Relaxed structures: PtLi8

Biaxial strain was applied to PtLi8 in the (001) plane. Positive strain is tensile. The atoms and the rest of the lattice relaxed, so that the only stress is the imposed one.

PtLi8 (I4/mmm), -1.2% biaxial strain in the (001) plane, relaxed in r2SCAN (VASP) (doubtful):
{"group": "I4/mmm", "cell": {"a": 8.563, "c": 4.107}, "sites": [["Li", "8h", 0.1505, 0.1505, 0.5], ["Li", "8i", 0, 0.3108, 0], ["Pt", "2a", 0, 0, 0]]}

PtLi8 (I4/mmm), -1.2% biaxial strain in the (001) plane, relaxed in PBEsol (VASP):
{"group": "I4/mmm", "cell": {"a": 8.501, "c": 4.104}, "sites": [["Li", "8h", 0.1509, 0.1509, 0.5], ["Li", "8i", 0, 0.3124, 0], ["Pt", "2a", 0, 0, 0]]}

PtLi8 (I4/mmm), -2.4% biaxial strain in the (001) plane, relaxed in r2SCAN (VASP) (doubtful):
{"group": "I4/mmm", "cell": {"a": 8.459, "c": 4.201}, "sites": [["Li", "8h", 0.1513, 0.1513, 0.5], ["Li", "8i", 0, 0.3116, 0], ["Pt", "2a", 0, 0, 0]]}

PtLi8 (I4/mmm), -2.4% biaxial strain in the (001) plane, relaxed in PBEsol (VASP):
{"group": "I4/mmm", "cell": {"a": 8.398, "c": 4.172}, "sites": [["Li", "8h", 0.1516, 0.1516, 0.5], ["Li", "8i", 0, 0.3126, 0], ["Pt", "2a", 0, 0, 0]]}

PtLi8 (I4/mmm), -3.6% biaxial strain in the (001) plane, relaxed in r2SCAN (VASP) (doubtful):
{"group": "I4/mmm", "cell": {"a": 8.355, "c": 4.25}, "sites": [["Li", "8h", 0.1517, 0.1517, 0.5], ["Li", "8i", 0, 0.3115, 0], ["Pt", "2a", 0, 0, 0]]}

PtLi8 (I4/mmm), -3.6% biaxial strain in the (001) plane, relaxed in PBEsol (VASP):
{"group": "I4/mmm", "cell": {"a": 8.295, "c": 4.23}, "sites": [["Li", "8h", 0.1524, 0.1524, 0.5], ["Li", "8i", 0, 0.3132, 0], ["Pt", "2a", 0, 0, 0]]}

PtLi8 (I4/mmm), -3.6% biaxial strain in the (001) plane, other dimensions held, relaxed in r2SCAN (VASP) (doubtful):
{"group": "I4/mmm", "cell": {"a": 8.355, "c": 4.065}, "sites": [["Li", "8h", 0.152, 0.152, 0.5], ["Li", "8i", 0, 0.314, 0], ["Pt", "2a", 0, 0, 0]]}

PtLi8 (I4/mmm), -3.6% biaxial strain in the (001) plane, other dimensions held, relaxed in PBEsol (VASP):
{"group": "I4/mmm", "cell": {"a": 8.295, "c": 4.039}, "sites": [["Li", "8h", 0.1529, 0.1529, 0.5], ["Li", "8i", 0, 0.3157, 0], ["Pt", "2a", 0, 0, 0]]}
